Relaxed structures: ScAlN2

The amount of Cd in ScAlN2 was varied, by putting it in place of one Al atom in cells of 36, 24 and 16 atoms. In each cell the atoms and the lattice relaxed.

Cd substituting for Al in ScAlN2 (P3m1), 11.1% Cd, spin-polarized, relaxed in PBE (VASP):
{"group": "R3m", "cell": {"a": 10.17, "c": 15.492}, "sites": [["Al", "3a", 0, 0, 0.1112], ["Al", "3a", 0, 0, 0.7762], ["Al", "18c", 0.0063, 0.3367, 0.7776], ["Cd", "3a", 0, 0, 0.4556], ["N", "3a", 0, 0, 0.3099], ["N", "3a", 0, 0, 0.6522], ["N", "3a", 0, 0, 0.9883], ["N", "9b", 0.2054, 0.4108, 0.1476], ["N", "9b", 0.2215, 0.1108, 0.8071], ["N", "9b", 0.2221, 0.4442, 0.8081], ["N", "18c", 0.0002, 0.3313, 0.9889], ["Sc", "9b", 0.2204, 0.4407, 0.2847], ["Sc", "9b", 0.2205, 0.441, 0.9474], ["Sc", "9b", 0.2215, 0.1108, 0.9477]]}

Cd substituting for Al in ScAlN2 (P3m1), 16.7% Cd, spin-polarized, relaxed in PBE (VASP):
{"group": "P31m", "cell": {"a": 5.921, "c": 10.247}, "sites": [["Al", "1a", 0, 0, 0.0007], ["Al", "2b", "1/3", "2/3", 0.5004], ["Al", "2b", "1/3", "2/3", 0.9989], ["Cd", "1a", 0, 0, 0.4827], ["N", "1a", 0, 0, 0.1892], ["N", "1a", 0, 0, 0.7038], ["N", "2b", "1/3", "2/3", 0.1813], ["N", "2b", "1/3", "2/3", 0.6872], ["N", "3c", 0, 0.3324, 0.9555], ["N", "3c", 0, 0.3852, 0.4485], ["Sc", "3c", 0, 0.3383, 0.7443], ["Sc", "3c", 0, 0.3387, 0.241]]}

Cd substituting for Al in ScAlN2 (P3m1), 25% Cd, relaxed in PBE (VASP):
16
Lattice="-3.5544 0.0001 -4.3953 3.5544 0.0001 -4.3953 3.5544 -6.4865 -0.0005" pbc="T T T"
N 0 -2.128 -7.128
N 1.777 -5.394 -6.875
Sc 1.777 -3.275 -6.856
Sc 0 -0.003 -6.915
N 3.554 -6.253 -4.664
N 1.895 -3.456 -4.661
N 5.214 -3.456 -4.661
Al 3.554 -2.483 -4.661
Cd 0 -2.091 -4.661
Al 1.792 -5.36 -4.638
Al 5.317 -5.36 -4.638
N 1.777 -5.394 -2.48
Sc 1.778 -3.275 -2.461
Sc 0 -0.002 -2.395
N 0 -2.127 -2.191
N 3.554 -6.158 -0.266
